Relaxed structures: AgCNS

In AgCNS, one Ag atom in 8 was replaced by Cu, Cd or Hg. All runs used one cell of 32 atoms, in which the atoms and the lattice relaxed.

Cu substituting for Ag in AgCNS (Pnnm), 1 in 8, relaxed in HSE06:
32
Lattice="-7.1698 -0.0608 -4.212 7.1698 0.0608 -4.212 -0.0984 -11.4457 0" pbc="T T T"
S 0.498 -8.595 -6.488
C 1.211 -7.094 -6.447
N 1.715 -6.052 -6.425
Ag 2.046 -3.867 -6.375
Ag -2.15 -7.626 -6.319
N -1.772 -5.459 -6.27
C -1.252 -4.425 -6.286
S -0.503 -2.946 -6.311
N -1.918 -11.117 -4.212
N 5.207 -11.12 -4.212
C -2.491 -10.112 -4.212
C 4.687 -10.086 -4.212
Cu -5.645 -9.614 -4.212
Ag 1.345 -9.575 -4.212
S -3.305 -8.667 -4.212
S 3.94 -8.606 -4.212
S 3.075 -2.83 -4.212
S -4.133 -2.664 -4.212
Ag -1.526 -1.847 -4.212
Ag 5.591 -1.85 -4.212
C 2.314 -1.355 -4.212
C -4.821 -1.154 -4.212
N 1.784 -0.325 -4.212
N -5.264 -0.082 -4.212
N -1.772 -5.459 -2.154
Ag -2.15 -7.626 -2.105
C -1.252 -4.425 -2.137
S -0.503 -2.946 -2.113
C 1.211 -7.094 -1.977
N 1.715 -6.052 -1.999
Ag 2.046 -3.867 -2.049
S 0.498 -8.595 -1.936

Cu substituting for Ag in AgCNS (Pnnm), 1 in 8, relaxed in PBEsol:
32
Lattice="-6.8583 -0.0521 -4.0392 6.8583 0.0521 -4.0392 -0.0823 -11.2331 0" pbc="T T T"
S 0.366 -8.477 -6.22
C 1.116 -6.994 -6.168
Ag -2.105 -7.432 -6.069
N 1.67 -5.96 -6.148
Ag 2.043 -3.859 -6.135
S -0.37 -2.858 -6.051
N -1.735 -5.336 -6.012
C -1.166 -4.31 -6.027
N -1.765 -10.877 -4.039
N 5.029 -10.901 -4.039
C -2.391 -9.886 -4.039
C 4.455 -9.879 -4.039
Ag 1.209 -9.477 -4.039
Cu -5.43 -9.445 -4.039
S -3.256 -8.47 -4.039
S 3.658 -8.427 -4.039
S 3.053 -2.828 -4.039
S -3.85 -2.631 -4.039
Ag 5.427 -1.765 -4.039
Ag -1.384 -1.748 -4.039
C 2.254 -1.375 -4.039
C -4.584 -1.142 -4.039
N 1.677 -0.354 -4.039
N -5.059 -0.068 -4.039
N -1.735 -5.336 -2.067
C -1.166 -4.31 -2.052
Ag -2.105 -7.432 -2.01
S -0.37 -2.858 -2.028
S 0.366 -8.477 -1.859
C 1.116 -6.994 -1.91
N 1.67 -5.96 -1.93
Ag 2.043 -3.859 -1.943

Cu substituting for Ag in AgCNS (Pnnm), 1 in 8, relaxed in r2SCAN:
32
Lattice="-6.9028 -0.0452 -4.0891 6.9028 0.0452 -4.0891 -0.0718 -11.2016 0" pbc="T T T"
S 0.229 -8.502 -6.327
Ag -2.282 -7.289 -6.168
C 1.052 -7.068 -6.247
N 1.671 -6.08 -6.208
Ag 2.242 -3.971 -6.243
N -1.77 -5.173 -6.063
C -1.111 -4.211 -6.094
S -0.211 -2.829 -6.136
N -1.703 -10.686 -4.089
N 5.057 -10.748 -4.089
C -2.425 -9.769 -4.089
C 4.406 -9.781 -4.089
Ag 1.001 -9.583 -4.089
Cu -5.566 -9.508 -4.089
S -3.397 -8.435 -4.089
S 3.517 -8.391 -4.089
S 3.223 -2.86 -4.089
S -3.705 -2.618 -4.089
Ag 5.613 -1.655 -4.089
Ag -1.18 -1.618 -4.089
C 2.335 -1.468 -4.089
C -4.542 -1.192 -4.089
N 1.68 -0.502 -4.089
N -5.106 -0.167 -4.089
N -1.77 -5.173 -2.115
C -1.111 -4.211 -2.085
Ag -2.282 -7.289 -2.01
N 1.671 -6.08 -1.97
S -0.211 -2.829 -2.042
S 0.229 -8.502 -1.852
C 1.052 -7.068 -1.932
Ag 2.242 -3.971 -1.936

Cd substituting for Ag in AgCNS (Pnnm), 1 in 8, spin-polarized, relaxed in HSE06:
32
Lattice="-7.284 0.0003 -4.3272 7.284 -0.0003 -4.3272 -0.0024 -11.5127 0" pbc="T T T"
Ag -2.161 -7.535 -6.511
N 1.756 -6.101 -6.464
N -1.797 -5.355 -6.547
C -1.233 -4.343 -6.513
S -0.43 -2.893 -6.459
C 1.177 -7.103 -6.401
Ag 2.185 -3.937 -6.405
S 0.359 -8.539 -6.332
N -1.866 -11.153 -4.327
N 5.476 -11.108 -4.327
C -2.343 -10.096 -4.327
C 4.911 -10.095 -4.327
Cd -5.804 -9.835 -4.327
Ag 1.563 -9.676 -4.327
S -3.077 -8.611 -4.327
S 4.11 -8.642 -4.327
S -4.066 -2.946 -4.327
S 3.256 -2.83 -4.327
Ag -1.562 -1.836 -4.327
Ag 6.016 -1.753 -4.327
C -5.049 -1.619 -4.327
C 2.496 -1.356 -4.327
N -5.787 -0.718 -4.327
N 1.976 -0.321 -4.327
S 0.359 -8.539 -2.322
C 1.177 -7.103 -2.253
N 1.756 -6.101 -2.19
Ag 2.185 -3.937 -2.249
S -0.43 -2.893 -2.195
Ag -2.161 -7.535 -2.144
N -1.797 -5.355 -2.107
C -1.233 -4.343 -2.142

Cd substituting for Ag in AgCNS (Pnnm), 1 in 8, spin-polarized, relaxed in PBEsol:
32
Lattice="-6.9133 0.0122 -4.1288 6.9133 -0.0122 -4.1288 0.0188 -11.2536 0" pbc="T T T"
Ag -2.175 -7.283 -6.162
N 1.734 -6.008 -6.167
N -1.742 -5.192 -6.214
C -1.103 -4.207 -6.183
S -0.236 -2.797 -6.151
C 1.085 -6.985 -6.106
Ag 2.179 -3.916 -6.097
S 0.208 -8.386 -6.049
N -1.742 -10.861 -4.129
N 5.365 -10.758 -4.129
C -2.314 -9.835 -4.129
C 4.676 -9.802 -4.129
Cd -5.702 -9.733 -4.129
Ag 1.4 -9.532 -4.129
S -3.159 -8.409 -4.129
S 3.785 -8.409 -4.129
S -3.68 -2.916 -4.129
S 3.296 -2.786 -4.129
Ag -1.36 -1.706 -4.129
C -4.722 -1.641 -4.129
Ag 5.773 -1.642 -4.129
C 2.456 -1.356 -4.129
N -5.53 -0.775 -4.129
N 1.855 -0.349 -4.129
S 0.208 -8.386 -2.208
C 1.085 -6.985 -2.152
Ag 2.179 -3.916 -2.16
Ag -2.175 -7.283 -2.095
N 1.734 -6.008 -2.09
C -1.103 -4.207 -2.075
S -0.236 -2.797 -2.107
N -1.742 -5.192 -2.044

Cd substituting for Ag in AgCNS (Pnnm), 1 in 8, spin-polarized, relaxed in r2SCAN:
32
Lattice="-6.9613 -0.0319 -4.1716 6.9613 0.0319 -4.1716 -0.0531 -11.391 0" pbc="T T T"
N -1.804 -5.182 -6.28
Ag -2.378 -7.296 -6.24
C 1.053 -7.088 -6.167
N 1.771 -6.165 -6.209
C -1.113 -4.241 -6.238
Ag 2.294 -4.036 -6.152
S -0.187 -2.877 -6.2
S 0.095 -8.424 -6.129
N -1.804 -10.91 -4.172
N 5.4 -10.761 -4.172
Cd -5.92 -9.971 -4.172
C -2.422 -9.918 -4.172
C 4.648 -9.859 -4.172
Ag 1.207 -9.704 -4.172
S -3.313 -8.529 -4.172
S 3.676 -8.532 -4.172
S -3.647 -2.973 -4.172
S 3.369 -2.763 -4.172
C -4.734 -1.742 -4.172
Ag -1.3 -1.66 -4.172
Ag 5.838 -1.599 -4.172
C 2.458 -1.385 -4.172
N -5.568 -0.914 -4.172
N 1.801 -0.42 -4.172
S 0.095 -8.424 -2.215
C 1.053 -7.088 -2.176
Ag 2.294 -4.036 -2.191
Ag -2.378 -7.296 -2.104
N 1.771 -6.165 -2.134
N -1.804 -5.182 -2.063
C -1.113 -4.241 -2.105
S -0.187 -2.877 -2.143

Hg substituting for Ag in AgCNS (Pnnm), 1 in 8, spin-polarized, relaxed in HSE06:
32
Lattice="-7.29 0.0011 -4.3331 7.29 -0.0011 -4.3331 0.0005 -11.5266 0" pbc="T T T"
N -1.786 -5.372 -6.558
Ag -2.163 -7.548 -6.539
C -1.229 -4.357 -6.521
S -0.432 -2.904 -6.461
C 1.187 -7.103 -6.386
N 1.765 -6.1 -6.439
Ag 2.195 -3.931 -6.414
S 0.369 -8.539 -6.326
N -1.88 -11.175 -4.333
N 5.432 -11.148 -4.333
C -2.346 -10.114 -4.333
C 4.894 -10.123 -4.333
Hg -5.795 -9.744 -4.333
Ag 1.569 -9.701 -4.333
S 4.112 -8.658 -4.333
S -3.048 -8.613 -4.333
S -4.076 -2.957 -4.333
S 3.257 -2.831 -4.333
Ag -1.581 -1.848 -4.333
Ag 6.078 -1.747 -4.333
C -5.064 -1.629 -4.333
C 2.494 -1.36 -4.333
N -5.82 -0.744 -4.333
N 1.971 -0.326 -4.333
S 0.369 -8.539 -2.34
C 1.187 -7.103 -2.28
Ag 2.195 -3.931 -2.252
N 1.765 -6.1 -2.227
S -0.432 -2.904 -2.205
Ag -2.163 -7.548 -2.127
N -1.786 -5.372 -2.108
C -1.229 -4.357 -2.145

Hg substituting for Ag in AgCNS (Pnnm), 1 in 8, spin-polarized, relaxed in PBEsol:
32
Lattice="-6.9756 -0.0167 -4.1353 6.9756 0.0167 -4.1353 -0.0265 -11.3077 0" pbc="T T T"
N -1.761 -5.249 -6.256
Ag -2.164 -7.344 -6.237
N 1.717 -6 -6.162
C -1.142 -4.253 -6.212
S -0.296 -2.831 -6.155
S 0.222 -8.397 -6.054
C 1.085 -6.988 -6.108
Ag 2.146 -3.904 -6.095
N -1.795 -10.951 -4.135
N 5.187 -10.896 -4.135
C -2.305 -9.894 -4.135
C 4.606 -9.878 -4.135
Hg -5.622 -9.701 -4.135
Ag 1.392 -9.554 -4.135
S -3.062 -8.42 -4.135
S 3.786 -8.435 -4.135
S -3.771 -2.949 -4.135
S 3.257 -2.78 -4.135
Ag -1.45 -1.76 -4.135
C -4.806 -1.664 -4.135
Ag 5.882 -1.633 -4.135
C 2.436 -1.34 -4.135
N -5.63 -0.815 -4.135
N 1.855 -0.322 -4.135
S 0.222 -8.397 -2.217
C 1.085 -6.988 -2.163
Ag 2.146 -3.904 -2.176
N 1.717 -6 -2.108
C -1.142 -4.253 -2.058
S -0.296 -2.831 -2.116
Ag -2.164 -7.344 -2.033
N -1.761 -5.249 -2.015

Hg substituting for Ag in AgCNS (Pnnm), 1 in 8, spin-polarized, relaxed in r2SCAN:
32
Lattice="-7.0181 -0.0465 -4.1915 7.0181 0.0465 -4.1915 -0.0748 -11.3838 0" pbc="T T T"
Ag -2.373 -7.304 -6.359
N -1.814 -5.192 -6.329
C -1.132 -4.245 -6.282
C 1.046 -7.075 -6.193
N 1.751 -6.144 -6.236
Ag 2.295 -4.019 -6.182
S -0.214 -2.876 -6.231
S 0.095 -8.417 -6.148
N -1.834 -10.912 -4.192
N 5.194 -10.866 -4.192
C -2.403 -9.893 -4.192
C 4.553 -9.892 -4.192
Hg -5.803 -9.842 -4.192
Ag 1.2 -9.7 -4.192
S -3.216 -8.456 -4.192
S 3.656 -8.502 -4.192
S -3.694 -2.997 -4.192
S 3.356 -2.772 -4.192
C -4.764 -1.748 -4.192
Ag -1.335 -1.679 -4.192
Ag 5.944 -1.595 -4.192
C 2.448 -1.392 -4.192
N -5.604 -0.929 -4.192
N 1.797 -0.424 -4.192
S 0.095 -8.417 -2.235
C 1.046 -7.075 -2.19
Ag 2.295 -4.019 -2.201
S -0.214 -2.876 -2.152
N 1.751 -6.144 -2.147
N -1.814 -5.192 -2.054
C -1.132 -4.245 -2.101
Ag -2.373 -7.304 -2.024
